Computed properties of MnFe2Ni2 (I4mm)

The starting structure is that of Fe (Fm-3m), with 2/5 of the Fe replaced by Ni and 1/5 of the Fe replaced by Mn in one ordered arrangement.

How was it computed?
The geometry is from PBE (VASP, 500 eV cutoff) under symmetry constraints. Values from the machine-learned potential MACE-MPA-0 follow a separate relaxation.

Computing times, on virtual CPUs of a shared server
Method | k-points | One run
PBE (VASP) | 15×15×15 | 5.6 min on 8 CPUs
MACE-MPA-0 | n/a | under 1 s on 1 CPU
One run is the wall time to compute the 5-atom cell from scratch, at fixed geometry with those k-points, plus any analysis of its bands, orbitals and charges, which differs between methods.

The density of states is a broadened average over interpolated bands, and can be 20% or more from the value at the Fermi level itself. The formation energy's elemental references include antiferromagnetic fcc Mn. The spins were started parallel, and another order may lie lower. The k-mesh alone can make changes of about 3% in the density of states, so its trend here is hardly resolved.

Where are the atoms?
The crystal is tetragonal (I4mm). Its primitive cell in extended XYZ format, in Å:
5
Lattice="0 -2.4782 0 -2.4782 0 0 1.2391 -1.2391 -8.8057" pbc="T T T"
Mn 0 -2.478 -7.109
Fe -1.239 -1.239 -8.718
Fe -1.239 -1.239 -1.734
Ni 0 -2.478 -3.525
Ni -1.239 -1.239 -5.331

What does the calculation predict?
Property | Method and value
Formation energy (eV/atom) | PBE gives 0.039, MACE-MPA-0 gives 0.007
Bulk modulus (GPa) | MACE-MPA-0 gives 129
Density of states within 0.4 eV of E_F (states/eV per atom) | PBE gives 1.38

The force field MEAM disagrees on the bulk modulus, giving 168 GPa.

What is known of its stability?
At 0 K, MACE-MPA-0 finds no imaginary vibration in a supercell of 80 atoms. In PBE it is unstable against its elements.